Tetragonal Sc2Zr2Ni4Si7 from first principles

The starting structure is that of Co4Zr4Si7 (I4/mmm), with Co replaced by Ni, and the Zr on one of its sites replaced by Sc.

Method
VASP relaxed the atoms and the lattice in PBE, with PBE PAW potentials (Si, Sc_sv, Ni_pv, Zr_sv), a 520 eV cutoff, Gaussian smearing of 0.1 eV and 5×5×5 k-points along the computed cell's own vectors. The spins are collinear and spin–orbit coupling is left out, so no moment has an orbital part. An atom's moment is the part within a sphere round it, so the atoms' moments needn't add up to the cell's.

Computing times, on virtual CPUs of a shared Intel Xeon server
Method | k-points | Work | Runs | Total CPU time
PBE (VASP) | 5×5×5 | 1 cell of 30 atoms, relaxed | 4 | 7.5 h
A total includes any relaxation, mostly from another method's geometry, and further runs for band edges, spin states, other properties or references, whose cells and meshes can differ.

The PBE formation energy is against the pure elements, each relaxed by the same method, and has no fitted corrections. In a test on known compounds, such values lay typically 0.05 eV per atom from measured enthalpies, and over 0.18 in one case of ten. It doesn't show whether the crystal is stable against other compounds.

Results
Net spin moment of the 30-atom cell: PBE gives 0.00 μB
Formation energy: PBE gives −0.771 eV/atom
Volume: PBE gives 14.35 Å³ per atom

In PBE the state given has no atom with a moment of 0.1 μB or more, and no gap or one of under 0.1 eV. Its spins started with sizes of 1.5 μB on Ni. The crystal was first relaxed from a start with parallel spins, and two other patterns of signs were then tried at that geometry. Both ended with much the same moments as the first. An order that wasn't tried may lie lower. The relaxation kept the symmetry of the atoms and their starting spins. Any distortions of under 0.02 Å were then averaged out.

Structure
The crystal is tetragonal, I4/mmm (No. 139), with a = 12.993 Å, c = 5.100 Å. These and the sites are of the conventional cell, and the computed one has 30 atoms.

Element | Site | Position | Spin moment in PBE (μB)
Si | 8j | 0.0908, 1/2, 0 | 0.00
Si | 4e | 0, 0, 0.2505 | 0.00
Si | 8h | 0.2911, 0.2911, 0 | 0.00
Si | 8i | 0, 0.2956, 0 | 0.00
Sc | 8h | 0.1380, 0.1380, 0 | 0.00
Ni | 16k | 0.1470, 0.3530, 1/4 | 0.00
Zr | 8j | 0, 0.1958, 1/2 | 0.00